Relaxed structures from a DFT study of interstitial P in GeAsSe (Pnna)

They can include metastable forms and reference structures, such as a clean host or a free molecule. Learned potentials proposed many of the starting structures, and made any amorphous part.

A periodic cell (As16Ge16PSe16, charge -3), relaxed in r2SCAN+rVV10:
49
Lattice="10.1717 0 0 0 10.1885 0 0 0 11.9088" pbc="T T T"
Se 1.413 2.61 0.861
As 9.511 4.467 1.153
Se 7.166 1.488 1.425
P 2.78 0.981 1.528
As 7.801 6.228 1.485
Se 0.465 8.547 1.452
Se 5.333 8.622 1.487
As 3.077 5.848 1.573
As 4.738 4.055 1.678
Ge 1.159 4.912 2.813
Ge 8.879 2.522 2.868
Ge 9.127 7.585 3.009
Ge 1.375 10.076 3.044
Ge 6.387 10.129 3.01
Ge 4.019 7.511 3.143
Ge 3.708 2.352 3.155
Ge 6.446 5.029 3.157
Se 2.004 3.375 4.479
Se 0.318 6.405 4.537
As 8.106 9.196 4.522
As 9.798 0.804 4.57
Se 7.403 3.479 4.626
As 4.76 0.767 4.709
Se 5.516 6.547 4.706
As 2.967 9.119 4.673
Se 3.054 6.863 7.159
As 0.545 9.458 7.205
Se 4.761 3.54 7.293
As 7.21 0.882 7.431
Se 9.937 3.558 7.418
Se 8.126 6.532 7.368
As 2.281 0.99 7.478
As 5.543 9.204 7.497
Ge 3.79 5.222 8.68
Ge 9.018 0.022 8.844
Ge 1.32 7.589 8.81
Ge 6.139 2.521 8.932
Ge 6.707 7.604 8.946
Ge 1.194 2.544 9.036
Ge 8.99 5.028 9.021
Ge 3.842 10.105 9.074
As 5.51 5.982 10.328
As 2.327 4.239 10.443
As 7.168 4.169 10.45
Se 9.853 1.469 10.531
Se 2.842 8.57 10.515
Se 8.213 8.622 10.463
Se 4.795 1.473 10.6
As 0.455 5.803 10.698

A periodic cell (As16Ge16PSe16, charge -1), relaxed in r2SCAN+rVV10:
49
Lattice="10.1717 0 0 0 10.1885 0 0 0 11.9088" pbc="T T T"
Se 1.505 2.672 0.848
P 2.862 1.009 1.448
Se 7.177 1.529 1.376
Se 0.477 8.472 1.414
As 9.594 4.394 1.487
Se 5.425 8.56 1.492
As 3.03 5.868 1.642
As 7.855 6.138 1.637
As 4.728 4.113 1.716
Ge 8.73 2.554 2.863
Ge 1.444 10.068 2.891
Ge 6.385 10.148 2.975
Ge 3.722 2.36 3.132
Ge 1.227 4.997 3.081
Ge 9.156 7.623 3.063
Ge 4.03 7.55 3.158
Ge 6.38 5.068 3.269
As 9.911 0.952 4.346
As 8.169 9.354 4.464
Se 2.078 3.344 4.57
As 2.961 9.188 4.642
As 4.788 0.783 4.695
Se 7.44 3.484 4.655
Se 0.359 6.544 4.679
Se 5.471 6.607 4.799
Se 4.807 3.483 7.169
Se 2.955 6.751 7.157
Se 9.837 3.387 7.313
Se 8.03 6.611 7.261
As 0.424 9.283 7.438
As 7.241 0.818 7.468
As 2.181 0.852 7.519
As 5.524 9.219 7.498
Ge 3.846 5.1 8.598
Ge 8.925 5.019 8.754
Ge 6.16 2.517 8.882
Ge 1.523 7.612 8.86
Ge 6.638 7.585 8.94
Ge 1.099 2.489 9.005
Ge 3.861 10.134 9.087
Ge 8.925 10.163 9.055
As 2.249 4.259 10.296
As 0.447 5.931 10.291
As 5.49 5.902 10.282
As 7.233 4.177 10.353
Se 9.855 1.471 10.635
Se 4.732 1.589 10.552
Se 2.92 8.552 10.56
Se 8.067 8.553 10.572

A periodic cell (As16Ge16PSe16, charge +1), relaxed in r2SCAN+rVV10:
49
Lattice="10.1717 0 0 0 10.1885 0 0 0 11.9088" pbc="T T T"
Se 7.298 1.695 1.234
Se 0.445 8.674 1.22
Se 2.188 1.639 1.316
Se 5.606 8.656 1.286
As 8.049 6.089 1.437
As 4.792 4.224 1.546
As 3.116 6.026 1.483
As 9.925 4.482 1.652
Ge 1.359 0.002 2.794
Ge 6.414 0.123 2.773
Ge 8.816 2.542 2.835
Ge 4.179 7.707 2.929
Ge 9.164 7.766 2.86
Ge 3.603 2.618 2.963
Ge 6.457 5.147 3.119
Ge 1.505 5.317 3.201
As 9.857 0.934 4.367
As 4.721 0.962 4.374
As 3.029 9.329 4.383
As 8.082 9.393 4.353
Se 7.584 3.644 4.546
Se 2.221 3.623 4.643
Se 5.52 6.707 4.621
Se 0.381 6.838 4.586
Se 7.899 6.618 7.151
As 7.175 0.907 7.29
Se 4.56 3.484 7.298
As 5.39 9.321 7.26
As 2.065 0.837 7.504
Se 10.006 3.716 7.528
Se 2.594 6.474 7.461
As 0.376 9.198 7.468
Ge 6.4 7.618 8.693
Ge 6.127 2.538 8.819
Ge 3.665 4.965 8.924
Ge 8.781 5.248 8.875
Ge 8.782 10.15 8.897
Ge 3.826 10.142 8.99
Ge 1.044 2.374 9.1
Ge 1.397 7.693 9.119
As 7.095 4.23 10.332
As 5.404 6.017 10.281
Se 7.633 8.743 10.386
Se 4.862 1.441 10.512
Se 9.623 1.407 10.555
As 9.898 6.629 10.608
Se 2.988 8.623 10.601
As 2.46 3.627 10.68
P 0.324 4.455 11.255

A periodic cell (As16Ge16PSe16, charge +3), relaxed in r2SCAN+rVV10:
49
Lattice="10.1717 0 0 0 10.1885 0 0 0 11.9088" pbc="T T T"
Se 5.489 8.554 1.201
Se 2.108 1.639 1.342
Se 7.374 1.572 1.32
Se 0.501 8.489 1.309
As 4.759 4.168 1.46
As 3.003 5.898 1.54
As 10.101 3.921 1.695
As 8.368 5.668 1.849
Ge 6.434 10.104 2.712
Ge 1.332 10.143 2.815
Ge 3.7 2.484 2.925
Ge 4.107 7.614 2.897
Ge 9.323 7.593 3.03
Ge 8.76 2.396 3.064
Ge 6.298 4.962 3.173
Ge 1.488 5.001 3.277
As 4.784 0.806 4.332
As 8.022 9.168 4.37
As 3.023 9.256 4.374
As 9.803 0.7 4.464
Se 5.571 6.696 4.562
Se 2.512 3.476 4.727
Se 7.362 3.505 4.671
Se 0.482 6.593 4.711
Se 10.009 3.554 7.057
Se 8.103 6.949 7.182
Se 4.767 3.584 7.302
Se 2.768 6.674 7.31
As 7.18 0.962 7.391
As 5.401 9.387 7.426
As 2.178 0.908 7.535
As 0.411 9.354 7.513
Ge 8.926 5.118 8.39
Ge 3.753 5.129 8.784
Ge 6.546 7.751 8.816
Ge 6.069 2.481 8.941
Ge 1.049 2.597 8.902
Ge 8.864 0.142 9.007
Ge 1.469 7.729 9.013
Ge 3.791 0.012 9.162
P 0.365 5.845 10.029
As 7.274 4.39 10.085
As 5.49 6.069 10.26
As 2.092 4.242 10.431
Se 9.666 1.784 10.497
Se 7.705 8.969 10.567
Se 4.647 1.661 10.654
Se 2.961 8.551 10.666
As 8.502 6.318 11.346

A periodic cell (As16Ge16PSe16, charge -2, atomic moments summing to 0.6 μB), relaxed in r2SCAN+rVV10:
49
Lattice="10.1717 0 0 0 10.1885 0 0 0 11.9088" pbc="T T T"
Se 1.434 2.633 0.861
Se 7.14 1.509 1.383
As 9.54 4.449 1.357
Se 0.469 8.497 1.442
P 2.813 0.998 1.485
Se 5.356 8.589 1.491
As 3.026 5.863 1.613
As 7.813 6.201 1.565
As 4.711 4.096 1.707
Ge 8.788 2.531 2.83
Ge 1.18 4.962 2.977
Ge 1.411 10.068 2.967
Ge 6.375 10.139 2.989
Ge 3.703 2.356 3.144
Ge 9.132 7.606 3.052
Ge 6.399 5.06 3.212
Ge 4.009 7.529 3.158
As 9.862 0.887 4.457
Se 2.026 3.346 4.532
As 8.142 9.297 4.492
Se 7.442 3.492 4.616
Se 0.329 6.48 4.632
As 4.766 0.779 4.703
As 2.959 9.161 4.663
Se 5.478 6.577 4.763
Se 4.812 3.51 7.213
Se 2.955 6.776 7.193
Se 9.889 3.452 7.347
Se 8.082 6.579 7.3
As 0.493 9.37 7.311
As 7.232 0.842 7.438
As 2.24 0.91 7.491
As 5.541 9.212 7.5
Ge 3.836 5.135 8.639
Ge 6.168 2.517 8.899
Ge 8.978 5.026 8.856
Ge 1.442 7.633 8.888
Ge 6.682 7.592 8.943
Ge 8.976 10.176 8.942
Ge 1.15 2.505 9.012
Ge 3.866 10.129 9.084
As 5.507 5.939 10.307
As 2.295 4.232 10.363
As 7.223 4.181 10.38
As 0.478 5.87 10.449
Se 8.154 8.575 10.518
Se 4.775 1.549 10.574
Se 9.862 1.454 10.579
Se 2.935 8.565 10.567

A periodic cell (As16Ge16PSe16, atomic moments summing to 0.6 μB), relaxed in r2SCAN+rVV10:
49
Lattice="10.1717 0 0 0 10.1885 0 0 0 11.9088" pbc="T T T"
Se 1.636 2.788 0.718
P 2.897 1.056 1.402
Se 7.194 1.539 1.373
Se 0.471 8.477 1.383
As 9.62 4.375 1.536
Se 5.501 8.531 1.469
As 3.03 5.884 1.631
As 4.755 4.147 1.71
As 7.889 6.115 1.681
Ge 1.415 10.117 2.806
Ge 8.691 2.56 2.91
Ge 6.415 10.139 2.958
Ge 3.76 2.39 3.114
Ge 1.254 5.036 3.119
Ge 4.046 7.572 3.11
Ge 9.183 7.638 3.077
Ge 6.367 5.086 3.305
As 9.916 0.956 4.337
Se 2.093 3.33 4.55
As 2.949 9.228 4.541
As 8.177 9.357 4.475
As 4.794 0.78 4.648
Se 7.397 3.481 4.69
Se 0.382 6.567 4.705
Se 5.416 6.625 4.809
Se 4.772 3.466 7.215
Se 9.827 3.438 7.262
Se 7.996 6.618 7.261
Se 2.922 6.653 7.251
As 2.174 0.817 7.505
As 7.229 0.796 7.465
As 0.433 9.233 7.45
As 5.491 9.213 7.508
Ge 8.918 5.037 8.744
Ge 3.908 5.074 8.688
Ge 1.026 2.445 8.928
Ge 6.178 2.498 8.899
Ge 1.522 7.608 8.932
Ge 6.616 7.583 8.952
Ge 8.908 10.111 9.038
Ge 3.849 10.14 9.111
As 2.152 4.191 10.239
As 0.406 5.928 10.343
As 5.519 5.891 10.348
As 7.263 4.157 10.363
Se 9.769 1.486 10.572
Se 4.748 1.586 10.565
Se 8.071 8.522 10.581
Se 2.924 8.569 10.607

A periodic cell (As16Ge16PSe16, charge +2, atomic moments summing to 0.6 μB), relaxed in r2SCAN+rVV10:
49
Lattice="10.1717 0 0 0 10.1885 0 0 0 11.9088" pbc="T T T"
Se 5.534 8.475 1.237
Se 2.082 1.547 1.304
Se 7.35 1.526 1.348
Se 0.397 8.425 1.323
As 4.743 4.113 1.49
As 2.985 5.839 1.52
As 9.957 3.991 1.696
As 8.224 5.694 1.837
Ge 6.408 10.065 2.75
Ge 1.277 10.103 2.807
Ge 3.628 2.425 2.897
Ge 4.094 7.544 2.89
Ge 8.725 2.391 3.086
Ge 9.236 7.532 3.089
Ge 6.267 4.902 3.229
Ge 1.416 4.999 3.248
As 4.735 0.783 4.331
As 2.999 9.216 4.33
As 8.012 9.177 4.418
As 9.796 0.709 4.485
Se 5.489 6.628 4.61
Se 2.409 3.433 4.677
Se 7.31 3.428 4.724
Se 0.513 6.618 4.721
Se 9.972 3.568 7.09
Se 4.751 3.574 7.248
Se 8.107 6.863 7.227
Se 2.885 6.72 7.278
As 7.195 1.003 7.376
As 5.435 9.401 7.408
As 2.196 0.909 7.491
As 0.429 9.352 7.464
Ge 8.909 5.08 8.526
Ge 3.851 5.152 8.749
Ge 6.554 7.741 8.803
Ge 8.904 0.187 8.948
Ge 1.097 2.616 8.864
Ge 6.135 2.599 8.918
Ge 1.529 7.738 8.946
Ge 3.826 0.048 9.124
P 0.451 5.878 9.994
As 7.296 4.36 10.265
As 5.539 6.073 10.291
As 2.146 4.287 10.359
Se 9.764 1.752 10.489
Se 7.711 9.034 10.496
Se 4.686 1.699 10.598
Se 2.929 8.63 10.638
As 8.806 6.738 11.449

A periodic cell (As16Ge16PSe16, charge +1), relaxed in r2SCAN+rVV10:
49
Lattice="10.1717 0 0 0 10.1885 0 0 0 11.9088" pbc="T T T"
P 0.998 6.889 0.496
Se 9.951 8.841 1.185
Se 5.593 8.454 1.302
Se 7.343 1.44 1.375
Se 2.124 1.487 1.351
As 9.831 4.122 1.544
As 3.176 5.614 1.501
As 4.886 3.822 1.649
As 8.021 5.756 1.592
Ge 1.254 10.019 2.786
Ge 4.156 7.414 2.877
Ge 6.353 10.08 2.856
Ge 8.794 2.409 3.023
Ge 8.952 7.503 3.044
Ge 3.542 2.36 3.065
Ge 1.351 4.978 3.083
Ge 6.425 4.843 3.25
As 2.912 8.996 4.308
As 4.592 0.631 4.425
As 9.809 0.693 4.46
Se 0.516 6.727 4.473
As 7.963 9.193 4.516
Se 5.458 6.495 4.644
Se 2.17 3.434 4.696
Se 7.422 3.341 4.752
Se 7.91 6.676 7.247
Se 4.739 3.604 7.291
Se 2.935 6.786 7.301
Se 9.878 3.693 7.361
As 7.206 0.986 7.537
As 2.191 1.066 7.511
As 5.46 9.419 7.535
As 0.449 9.472 7.453
Ge 3.814 5.172 8.789
Ge 8.745 5.157 8.818
Ge 6.53 7.703 8.911
Ge 1.567 7.866 8.914
Ge 1.051 2.64 9.016
Ge 6.107 2.646 8.993
Ge 3.794 0.125 9.149
Ge 8.905 0.077 9.073
As 0.469 6.128 10.259
As 2.162 4.32 10.441
As 5.438 6.072 10.399
As 7.156 4.313 10.484
Se 8.039 8.598 10.514
Se 4.652 1.74 10.643
Se 9.76 1.658 10.613
Se 2.859 8.759 10.687

A periodic cell (As16Ge16PSe16, charge +1), relaxed in r2SCAN+rVV10:
49
Lattice="10.1717 0 0 0 10.1885 0 0 0 11.9088" pbc="T T T"
Se 7.285 1.718 1.223
Se 0.422 8.68 1.196
Se 2.181 1.662 1.276
Se 5.587 8.667 1.27
As 4.77 4.256 1.524
As 3.082 6.047 1.472
As 8.023 6.117 1.452
As 9.876 4.509 1.702
Ge 1.332 0.03 2.748
Ge 6.392 0.142 2.753
Ge 3.589 2.64 2.935
Ge 8.772 2.575 2.851
Ge 4.149 7.733 2.912
Ge 9.154 7.791 2.858
Ge 6.42 5.179 3.114
Ge 1.487 5.337 3.205
As 9.852 0.965 4.346
As 3.008 9.37 4.344
As 8.071 9.43 4.333
As 4.711 0.993 4.357
Se 7.51 3.654 4.55
Se 2.213 3.631 4.628
Se 5.472 6.729 4.614
Se 0.378 6.872 4.583
Se 7.923 6.648 7.121
Se 4.617 3.467 7.2
As 5.412 9.334 7.205
As 7.219 0.896 7.274
As 2.051 0.783 7.435
Se 2.561 6.426 7.398
Se 9.974 3.648 7.521
As 0.354 9.145 7.468
Ge 6.396 7.63 8.66
Ge 6.151 2.537 8.765
Ge 3.687 4.922 8.82
Ge 8.799 5.265 8.829
Ge 3.819 10.113 8.926
Ge 8.778 10.111 8.917
Ge 1.07 2.304 9.063
Ge 1.386 7.619 9.091
As 5.381 6.007 10.205
As 7.093 4.252 10.286
Se 4.856 1.431 10.438
Se 7.58 8.739 10.393
P 9.957 6.552 10.45
Se 2.996 8.575 10.543
Se 9.714 1.306 10.574
As 2.557 3.561 10.585
As 0.279 4.427 11.162

A periodic cell (As16Ge16PSe16, atomic moments summing to 0.6 μB), relaxed in r2SCAN+rVV10:
49
Lattice="10.1717 0 0 0 10.1885 0 0 0 11.9088" pbc="T T T"
Se 5.474 8.683 1.078
Se 0.41 8.625 1.17
Se 7.354 1.64 1.266
As 3.046 6.01 1.253
Se 2.085 1.679 1.36
As 4.785 4.213 1.356
As 8.211 5.814 1.384
As 9.957 4.094 1.558
Ge 6.369 0.013 2.637
Ge 4.091 7.681 2.718
Ge 9.175 7.579 2.779
Ge 1.264 10.154 2.768
Ge 3.703 2.59 2.854
Ge 8.764 2.497 3.022
Ge 6.457 5.069 2.962
Ge 1.481 5.21 2.973
As 7.9 9.097 4.208
As 4.742 0.894 4.288
As 3.021 9.289 4.269
As 9.651 0.635 4.361
P 2.778 4.026 4.438
Se 5.505 6.707 4.389
Se 0.466 6.754 4.468
Se 7.275 3.54 4.577
Se 1.117 2.809 5.2
Se 2.843 6.639 7.22
Se 7.934 6.642 7.249
Se 4.714 3.474 7.32
As 2.219 0.946 7.546
As 7.238 0.943 7.544
Se 9.627 3.464 7.482
As 0.449 9.38 7.483
As 5.473 9.392 7.506
Ge 3.772 5.103 8.749
Ge 8.827 5.179 8.881
Ge 1.496 7.673 8.9
Ge 6.551 7.686 8.884
Ge 1.033 2.541 9.027
Ge 6.124 2.574 9.032
Ge 8.925 0.013 9.101
Ge 3.82 0.025 9.18
As 5.398 6.066 10.336
As 2.083 4.295 10.376
As 7.129 4.336 10.442
As 0.376 6.063 10.385
Se 8.028 8.565 10.541
Se 2.96 8.52 10.582
Se 9.823 1.538 10.674
Se 4.752 1.573 10.699

A periodic cell (As16Ge16PSe16, atomic moments summing to 0.6 μB), relaxed in r2SCAN+rVV10:
49
Lattice="10.1717 0 0 0 10.1885 0 0 0 11.9088" pbc="T T T"
Se 5.545 8.651 1.273
Se 7.334 1.601 1.361
Se 2.255 1.656 1.385
Se 0.461 8.634 1.415
As 4.863 4.262 1.479
As 3.041 5.953 1.474
As 9.907 4.231 1.625
As 8.262 6.057 1.611
Ge 1.352 0.073 2.868
Ge 4.092 7.678 2.881
Ge 6.456 10.172 2.85
Ge 3.758 2.542 3.03
Ge 8.734 2.59 3.016
Ge 6.493 5.184 3.107
Ge 9.307 7.665 3.141
Ge 1.436 5.099 3.203
As 3.015 9.286 4.408
As 4.773 0.829 4.471
As 9.826 0.942 4.453
As 8.116 9.338 4.486
Se 7.297 3.582 4.639
Se 5.476 6.718 4.578
Se 2.371 3.548 4.708
Se 0.568 6.676 4.753
Se 2.834 6.656 7.191
As 2.122 0.917 7.344
Se 9.727 3.462 7.275
Se 7.73 6.468 7.338
As 0.347 9.331 7.318
Se 4.852 3.62 7.385
As 7.19 0.914 7.525
As 5.45 9.343 7.469
Ge 8.841 5.007 8.827
Ge 3.704 5.147 8.78
Ge 1.375 7.664 8.783
Ge 1.042 2.512 8.869
Ge 3.709 0.046 9.013
Ge 6.47 7.696 8.954
Ge 8.904 10.137 9.019
Ge 6.113 2.479 9.06
As 2.04 4.222 10.333
As 0.347 6.021 10.3
As 4.83 6.596 10.382
As 7.632 3.683 10.522
Se 8.038 8.531 10.534
Se 2.532 8.841 10.498
Se 9.988 1.373 10.556
Se 4.578 1.576 10.614
P 6.338 5.32 11.499

A periodic cell (As32Ge32PSe32, charge -3), relaxed in r2SCAN+rVV10:
97
Lattice="10.1717 10.1885 0 10.1717 -10.1885 0 10.1717 0 -11.9088" pbc="T T T"
Se 21.744 -7.481 -11.066
As 19.603 -5.666 -10.716
Se 20.679 -1.529 -10.6
Se 27.576 1.515 -10.581
Se 25.774 -1.664 -10.538
Se 22.551 1.585 -10.544
As 23.329 -4.317 -10.383
As 17.944 -3.904 -10.4
Se 10.563 -1.658 -10.376
Se 15.498 -1.493 -10.4
P 12.823 1.028 -10.359
Se 17.381 1.57 -10.448
As 14.844 -5.961 -10.293
As 19.929 4.204 -10.296
As 18.168 5.94 -10.274
As 13.109 -4.197 -10.241
As 14.83 4.077 -10.238
Ge 21.436 -5.201 -9.075
Ge 26.733 -0.054 -9.075
Ge 21.625 -0.007 -9.07
Ge 19.015 -7.616 -9.034
Ge 24.329 -2.618 -8.906
Ge 19.256 -2.483 -8.93
Ge 16.482 0.029 -8.88
Ge 23.963 2.533 -8.871
Ge 11.45 -0.065 -8.829
Ge 13.759 2.405 -8.751
Ge 18.848 2.548 -8.849
Ge 19.255 7.571 -8.792
Ge 16.556 -5.073 -8.741
Ge 14.176 -2.565 -8.724
Ge 16.486 5.04 -8.687
Ge 21.597 5.072 -8.68
As 23.281 -0.907 -7.472
As 25.047 0.831 -7.478
Se 20.662 -3.601 -7.406
As 7.976 -0.948 -7.397
As 18.247 -0.856 -7.396
As 19.983 0.895 -7.446
Se 12.077 3.441 -7.421
Se 17.433 -6.713 -7.336
As 9.689 0.811 -7.329
Se 15.657 -3.552 -7.167
As 13.108 -0.958 -7.21
As 14.863 0.855 -7.194
Se 17.486 3.531 -7.164
Se 22.517 3.469 -7.214
Se 15.559 6.632 -7.205
Se 10.496 -3.59 -7.135
Se 13.221 -3.287 -4.788
Se 14.923 -6.68 -4.703
Se 9.752 3.561 -4.657
Se 18.137 -3.48 -4.62
As 10.59 -0.705 -4.636
Se 14.878 3.579 -4.62
Se 13.02 6.701 -4.609
Se 8.068 -3.563 -4.489
As 12.329 1.01 -4.482
Se 19.976 3.522 -4.451
As 5.483 -0.91 -4.371
As 15.597 -0.883 -4.406
As 20.71 -0.882 -4.413
As 7.17 0.887 -4.421
As 17.332 0.887 -4.42
As 22.458 0.867 -4.362
Ge 13.888 -5.019 -3.332
Ge 11.48 -2.601 -3.129
Ge 8.84 5.111 -3.128
Ge 13.976 5.153 -3.105
Ge 16.688 -2.537 -2.966
Ge 6.095 2.575 -2.993
Ge 11.214 2.628 -3.023
Ge 16.265 2.56 -2.959
Ge 8.955 -5.102 -2.874
Ge 6.631 -2.529 -2.914
Ge 8.956 0.037 -2.937
Ge 11.609 7.664 -2.95
Ge 11.234 -7.69 -2.843
Ge 3.806 -0.016 -2.785
Ge 13.887 0.011 -2.844
Ge 19.009 0.022 -2.849
As 15.547 -4.218 -1.621
As 12.442 -5.98 -1.538
As 5.468 -4.166 -1.487
As 7.148 4.255 -1.534
As 12.279 4.265 -1.529
As 10.515 5.994 -1.525
Se 12.946 -1.572 -1.415
Se 9.805 1.626 -1.386
As 17.311 4.203 -1.446
Se 2.857 -1.578 -1.281
Se 18.128 -1.577 -1.335
Se 8.066 -1.494 -1.33
Se 4.721 1.583 -1.302
Se 14.824 1.588 -1.335
Se 9.793 -8.728 -1.247
As 10.636 -4.337 -1.23

A periodic cell (As32Ge32PSe32, charge -1), relaxed in r2SCAN+rVV10:
97
Lattice="10.1717 10.1885 0 10.1717 -10.1885 0 10.1717 0 -11.9088" pbc="T T T"
Se 21.83 -7.46 -11.086
Se 27.579 1.595 -10.654
Se 25.797 -1.623 -10.576
Se 22.552 1.588 -10.551
Se 10.647 -1.665 -10.508
Se 20.678 -1.585 -10.529
P 12.99 1.077 -10.459
As 19.739 -5.727 -10.401
Se 15.566 -1.552 -10.372
Se 17.39 1.561 -10.444
As 14.859 -5.936 -10.255
As 23.321 -4.317 -10.333
As 19.942 4.221 -10.307
As 18.195 5.97 -10.316
As 13.125 -4.177 -10.236
As 18.009 -3.995 -10.228
As 14.878 4.132 -10.233
Ge 18.868 -7.587 -9.06
Ge 21.635 0.002 -9.064
Ge 26.719 0.008 -9.13
Ge 11.586 -0.057 -9.026
Ge 24.368 -2.582 -8.917
Ge 16.528 0.006 -8.874
Ge 18.85 2.57 -8.856
Ge 23.943 2.551 -8.873
Ge 19.312 7.642 -8.899
Ge 21.557 -5.134 -8.819
Ge 19.304 -2.508 -8.801
Ge 13.86 2.412 -8.772
Ge 14.189 -2.56 -8.704
Ge 16.539 5.1 -8.69
Ge 21.598 5.094 -8.688
Ge 16.504 -5.067 -8.632
As 9.84 0.969 -7.6
As 23.318 -0.879 -7.483
As 8.097 -0.79 -7.54
As 25.069 0.865 -7.491
As 20.009 0.93 -7.443
Se 17.501 -6.72 -7.29
As 18.281 -0.825 -7.348
Se 12.212 3.396 -7.342
Se 10.493 -3.524 -7.192
Se 20.751 -3.537 -7.228
As 13.094 -0.916 -7.25
As 14.907 0.839 -7.199
Se 22.512 3.49 -7.213
Se 17.501 3.568 -7.17
Se 15.637 6.72 -7.227
Se 15.61 -3.545 -7.074
Se 14.993 -6.655 -4.753
Se 13.122 -3.347 -4.744
Se 7.984 -3.501 -4.601
Se 18.189 -3.494 -4.614
Se 9.804 3.5 -4.595
Se 14.874 3.51 -4.618
Se 19.959 3.47 -4.61
Se 13.074 6.678 -4.603
As 5.487 -0.877 -4.368
As 15.648 -0.89 -4.378
As 20.754 -0.894 -4.412
As 10.534 -0.837 -4.382
As 7.233 0.868 -4.384
As 12.29 0.898 -4.373
As 17.371 0.873 -4.429
As 22.489 0.868 -4.407
Ge 13.991 -5.045 -3.333
Ge 8.909 -5.099 -3.129
Ge 8.9 5.105 -3.117
Ge 13.983 5.096 -3.113
Ge 11.236 -7.656 -2.957
Ge 11.675 -2.537 -3.026
Ge 16.307 2.547 -2.968
Ge 6.137 2.585 -3.01
Ge 6.582 -2.541 -2.929
Ge 16.765 -2.54 -2.947
Ge 19.058 0.019 -2.853
Ge 11.21 2.559 -2.917
Ge 11.667 7.654 -2.945
Ge 3.811 0.023 -2.788
Ge 13.977 0.006 -2.793
Ge 8.885 0.016 -2.749
As 12.414 -5.929 -1.641
As 10.621 -4.219 -1.582
As 15.606 -4.224 -1.613
As 7.199 4.246 -1.539
As 12.308 4.243 -1.499
As 17.4 4.225 -1.526
As 10.564 5.992 -1.511
As 15.654 5.973 -1.51
Se 9.846 -8.673 -1.308
Se 2.907 -1.56 -1.284
Se 7.971 -1.57 -1.256
Se 13.047 -1.584 -1.322
Se 18.195 -1.568 -1.318
Se 9.789 1.608 -1.252
Se 14.881 1.601 -1.302
Se 4.711 1.657 -1.336

A periodic cell (As32Ge32PSe32, charge +1), relaxed in r2SCAN+rVV10:
97
Lattice="10.1717 10.1885 0 10.1717 -10.1885 0 10.1717 0 -11.9088" pbc="T T T"
Se 17.451 1.642 -10.715
Se 20.733 -1.61 -10.644
Se 25.832 -1.595 -10.588
Se 15.708 -1.53 -10.647
Se 22.562 1.549 -10.603
Se 27.611 1.626 -10.583
Se 12.352 1.652 -10.635
Se 20.725 8.675 -10.647
As 19.96 -5.952 -10.383
As 13.247 -4.178 -10.411
As 18.21 -4.213 -10.377
As 23.301 -4.182 -10.397
As 14.877 4.259 -10.418
As 18.169 6.127 -10.434
As 14.935 -5.985 -10.347
As 20.031 4.483 -10.243
Ge 16.568 0.083 -9.157
Ge 21.668 -0.058 -9.131
Ge 26.718 0.025 -9.102
Ge 11.478 0.059 -9.134
Ge 18.932 2.514 -9.097
Ge 14.305 -2.471 -8.979
Ge 19.311 -2.527 -8.968
Ge 13.769 2.614 -8.98
Ge 19.314 7.754 -8.979
Ge 18.874 -7.601 -8.932
Ge 24.407 -2.552 -8.931
Ge 23.948 2.554 -8.942
Ge 21.626 -5.055 -8.789
Ge 16.55 5.134 -8.82
Ge 16.579 -5.076 -8.734
Ge 21.829 5.276 -8.707
As 13.178 -0.807 -7.554
As 18.241 -0.809 -7.56
As 20.009 0.907 -7.584
As 14.894 0.966 -7.563
As 23.317 -0.887 -7.492
As 8.06 -0.817 -7.496
As 9.813 0.926 -7.517
As 25.04 0.887 -7.507
Se 17.659 3.601 -7.403
Se 20.722 -3.467 -7.287
Se 10.557 -3.395 -7.299
Se 15.671 -3.44 -7.29
Se 12.366 3.55 -7.298
Se 22.527 3.55 -7.293
Se 15.642 6.664 -7.27
Se 17.513 -6.633 -7.235
Se 14.843 -6.766 -4.7
Se 7.894 -3.604 -4.715
Se 13.008 -3.591 -4.738
Se 18.093 -3.503 -4.724
Se 19.95 3.469 -4.681
As 15.579 -0.858 -4.599
As 17.325 0.913 -4.595
Se 14.686 3.469 -4.565
As 10.526 -0.976 -4.495
As 5.396 -0.922 -4.432
As 7.173 0.794 -4.446
As 12.225 0.826 -4.446
As 22.422 0.824 -4.387
Se 9.97 3.65 -4.39
Se 12.788 6.488 -4.408
As 20.686 -0.926 -4.338
Ge 13.918 -5.161 -3.235
Ge 8.843 -5.139 -3.192
Ge 6.472 -2.65 -3.061
Ge 11.634 -2.615 -3.059
Ge 16.616 -2.521 -3.136
Ge 16.257 2.51 -3.058
Ge 8.768 5.223 -3.078
Ge 11.16 -7.669 -2.988
Ge 6.105 2.511 -3.027
Ge 8.842 -0.176 -2.895
Ge 13.958 -0.06 -2.921
Ge 18.934 0.076 -2.909
Ge 13.829 4.969 -2.936
Ge 3.776 -0.019 -2.795
Ge 11.218 2.34 -2.815
Ge 11.551 7.679 -2.765
As 15.548 -4.185 -1.658
As 12.268 -5.99 -1.591
As 10.519 -4.243 -1.605
As 7.098 4.239 -1.584
As 17.346 4.158 -1.588
As 15.613 5.922 -1.536
Se 7.922 -1.749 -1.408
Se 13.078 -1.657 -1.423
Se 17.806 -1.36 -1.424
Se 14.997 1.4 -1.373
Se 19.856 1.611 -1.358
Se 9.743 1.278 -1.297
Se 4.702 1.589 -1.339
As 9.894 6.554 -1.32
Se 2.903 -1.556 -1.225
As 12.578 3.631 -1.207
P 10.406 4.385 -0.667
